Relaxed structures: InAl5Sb6

In InAl5Sb6, one In atom in 4 was replaced by Ge, Sn or Pb. All runs used one cell of 48 atoms, in which the atoms and the lattice relaxed.

Ge substituting for In in InAl5Sb6 (P3m1), 1 in 4, spin-polarized, relaxed in r2SCAN:
{"group": "P3m1", "cell": {"a": 8.804, "c": 21.632}, "sites": [["Al", "1a", 0, 0, 0.3331], ["Al", "1b", "1/3", "2/3", 0.005], ["Al", "1b", "1/3", "2/3", 0.4979], ["Al", "1c", "2/3", "1/3", 0.1692], ["Al", "1c", "2/3", "1/3", 0.6609], ["Al", "3d", 0.1662, 0.3325, 0.6618], ["Al", "3d", 0.1666, 0.3332, 0.1691], ["Al", "3d", 0.3319, 0.1659, 0.0048], ["Al", "3d", 0.3334, 0.1667, 0.4972], ["Al", "3d", 0.5, 0, 0.3333], ["Ge", "1a", 0, 0, 0.8334], ["In", "3d", 0.5005, 0.001, 0.8349], ["Sb", "1a", 0, 0, 0.4568], ["Sb", "1a", 0, 0, 0.9637], ["Sb", "1b", "1/3", "2/3", 0.1287], ["Sb", "1b", "1/3", "2/3", 0.6221], ["Sb", "1c", "2/3", "1/3", 0.293], ["Sb", "1c", "2/3", "1/3", 0.7838], ["Sb", "3d", 0.0003, 0.5001, 0.457], ["Sb", "3d", 0.1632, 0.3265, 0.7851], ["Sb", "3d", 0.1667, 0.3334, 0.2928], ["Sb", "3d", 0.3331, 0.1665, 0.621], ["Sb", "3d", 0.3332, 0.1666, 0.1286], ["Sb", "3d", 0.5001, 0.0003, 0.9653]]}

Ge substituting for In in InAl5Sb6 (P3m1), 1 in 4, spin-polarized, relaxed in PBEsol:
{"group": "P3m1", "cell": {"a": 8.776, "c": 21.53}, "sites": [["Al", "1a", 0, 0, 0.333], ["Al", "1b", "1/3", "2/3", 0.0048], ["Al", "1b", "1/3", "2/3", 0.4981], ["Al", "1c", "2/3", "1/3", 0.1688], ["Al", "1c", "2/3", "1/3", 0.6608], ["Al", "3d", 0.1662, 0.3323, 0.662], ["Al", "3d", 0.1666, 0.3332, 0.1689], ["Al", "3d", 0.3317, 0.1659, 0.0046], ["Al", "3d", 0.3334, 0.1667, 0.4972], ["Al", "3d", 0.5, 0.0001, 0.3332], ["Ge", "1a", 0, 0, 0.8336], ["In", "3d", 0.5006, 0.0011, 0.835], ["Sb", "1a", 0, 0, 0.4569], ["Sb", "1a", 0, 0, 0.9627], ["Sb", "1b", "1/3", "2/3", 0.1287], ["Sb", "1b", "1/3", "2/3", 0.6225], ["Sb", "1c", "2/3", "1/3", 0.2928], ["Sb", "1c", "2/3", "1/3", 0.7839], ["Sb", "3d", 0.0004, 0.5002, 0.4571], ["Sb", "3d", 0.1633, 0.3265, 0.7856], ["Sb", "3d", 0.1667, 0.3334, 0.2928], ["Sb", "3d", 0.333, 0.1665, 0.1284], ["Sb", "3d", 0.333, 0.1665, 0.6212], ["Sb", "3d", 0.5001, 0.0003, 0.9652]]}

Sn substituting for In in InAl5Sb6 (P3m1), 1 in 4, relaxed in r2SCAN:
{"group": "P3m1", "cell": {"a": 8.819, "c": 21.727}, "sites": [["Al", "1a", 0, 0, 0.333], ["Al", "1b", "1/3", "2/3", 0.0054], ["Al", "1b", "1/3", "2/3", 0.4958], ["Al", "1c", "2/3", "1/3", 0.1714], ["Al", "1c", "2/3", "1/3", 0.6606], ["Al", "3d", 0.0001, 0.5001, 0.3333], ["Al", "3d", 0.1666, 0.3333, 0.1694], ["Al", "3d", 0.1672, 0.3345, 0.6594], ["Al", "3d", 0.3336, 0.1668, 0.4967], ["Al", "3d", 0.3351, 0.1676, 0.0071], ["In", "3d", 0.5008, 0.0016, 0.8351], ["Sb", "1a", 0, 0, 0.4565], ["Sb", "1a", 0, 0, 0.9722], ["Sb", "1b", "1/3", "2/3", 0.1288], ["Sb", "1b", "1/3", "2/3", 0.6188], ["Sb", "1c", "2/3", "1/3", 0.2941], ["Sb", "1c", "2/3", "1/3", 0.7836], ["Sb", "3d", 0.1668, 0.3335, 0.2928], ["Sb", "3d", 0.1693, 0.3385, 0.782], ["Sb", "3d", 0.3335, 0.1668, 0.6203], ["Sb", "3d", 0.3351, 0.1675, 0.13], ["Sb", "3d", 0.5001, 0.0002, 0.4564], ["Sb", "3d", 0.5002, 0.0003, 0.9655], ["Sn", "1a", 0, 0, 0.8354]]}

Sn substituting for In in InAl5Sb6 (P3m1), 1 in 4, relaxed in PBEsol:
{"group": "P3m1", "cell": {"a": 8.799, "c": 21.619}, "sites": [["Al", "1a", 0, 0, 0.3332], ["Al", "1b", "1/3", "2/3", 0.0066], ["Al", "1b", "1/3", "2/3", 0.4966], ["Al", "1c", "2/3", "1/3", 0.1689], ["Al", "1c", "2/3", "1/3", 0.66], ["Al", "3d", 0.166, 0.3321, 0.6599], ["Al", "3d", 0.1667, 0.3334, 0.1698], ["Al", "3d", 0.3333, 0.1667, 0.4964], ["Al", "3d", 0.3349, 0.1674, 0.0061], ["Al", "3d", 0.5, 0.0001, 0.3331], ["In", "3d", 0.5026, 0.0051, 0.8366], ["Sb", "1a", 0, 0, 0.4565], ["Sb", "1a", 0, 0, 0.9659], ["Sb", "1b", "1/3", "2/3", 0.1296], ["Sb", "1b", "1/3", "2/3", 0.6211], ["Sb", "1c", "2/3", "1/3", 0.2928], ["Sb", "1c", "2/3", "1/3", 0.7828], ["Sb", "3d", 0.0005, 0.5003, 0.9665], ["Sb", "3d", 0.1666, 0.3332, 0.2933], ["Sb", "3d", 0.1705, 0.3409, 0.7834], ["Sb", "3d", 0.3323, 0.1662, 0.1292], ["Sb", "3d", 0.3338, 0.1669, 0.6204], ["Sb", "3d", 0.5, 0, 0.4566], ["Sn", "1a", 0, 0, 0.8323]]}

Pb substituting for In in InAl5Sb6 (P3m1), 1 in 4, spin-polarized, relaxed in r2SCAN:
{"group": "P3m1", "cell": {"a": 8.829, "c": 21.747}, "sites": [["Al", "1a", 0, 0, 0.3331], ["Al", "1b", "1/3", "2/3", 0.0053], ["Al", "1b", "1/3", "2/3", 0.4951], ["Al", "1c", "2/3", "1/3", 0.1723], ["Al", "1c", "2/3", "1/3", 0.6607], ["Al", "3d", 0.0003, 0.5002, 0.3333], ["Al", "3d", 0.1667, 0.3334, 0.1695], ["Al", "3d", 0.1677, 0.3353, 0.6588], ["Al", "3d", 0.3336, 0.1668, 0.4966], ["Al", "3d", 0.3371, 0.1686, 0.0077], ["In", "3d", 0.5005, 0.0009, 0.8345], ["Pb", "1a", 0, 0, 0.8376], ["Sb", "1a", 0, 0, 0.4565], ["Sb", "1a", 0, 0, 0.9768], ["Sb", "1b", "1/3", "2/3", 0.1288], ["Sb", "1b", "1/3", "2/3", 0.6176], ["Sb", "1c", "2/3", "1/3", 0.2946], ["Sb", "1c", "2/3", "1/3", 0.7837], ["Sb", "3d", 0.1668, 0.3335, 0.2928], ["Sb", "3d", 0.1715, 0.343, 0.7808], ["Sb", "3d", 0.3337, 0.1669, 0.6201], ["Sb", "3d", 0.3361, 0.168, 0.1306], ["Sb", "3d", 0.5001, 0.0001, 0.9651], ["Sb", "3d", 0.5002, 0.0004, 0.4562]]}

Pb substituting for In in InAl5Sb6 (P3m1), 1 in 4, spin-polarized, relaxed in PBEsol:
{"group": "P3m1", "cell": {"a": 8.8, "c": 21.643}, "sites": [["Al", "1a", 0, 0, 0.333], ["Al", "1b", "1/3", "2/3", 0.0052], ["Al", "1b", "1/3", "2/3", 0.4951], ["Al", "1c", "2/3", "1/3", 0.1722], ["Al", "1c", "2/3", "1/3", 0.6607], ["Al", "3d", 0.0004, 0.5002, 0.3332], ["Al", "3d", 0.1666, 0.3333, 0.1692], ["Al", "3d", 0.1676, 0.3353, 0.6589], ["Al", "3d", 0.3336, 0.1668, 0.4966], ["Al", "3d", 0.3374, 0.1687, 0.0074], ["In", "3d", 0.5006, 0.0012, 0.8347], ["Pb", "1a", 0, 0, 0.8376], ["Sb", "1a", 0, 0, 0.4566], ["Sb", "1a", 0, 0, 0.9762], ["Sb", "1b", "1/3", "2/3", 0.1288], ["Sb", "1b", "1/3", "2/3", 0.6179], ["Sb", "1c", "2/3", "1/3", 0.2947], ["Sb", "1c", "2/3", "1/3", 0.7839], ["Sb", "3d", 0.1667, 0.3335, 0.2927], ["Sb", "3d", 0.1717, 0.3434, 0.7812], ["Sb", "3d", 0.3337, 0.1668, 0.6203], ["Sb", "3d", 0.336, 0.168, 0.1305], ["Sb", "3d", 0.5, 0, 0.9651], ["Sb", "3d", 0.5002, 0.0004, 0.4563]]}
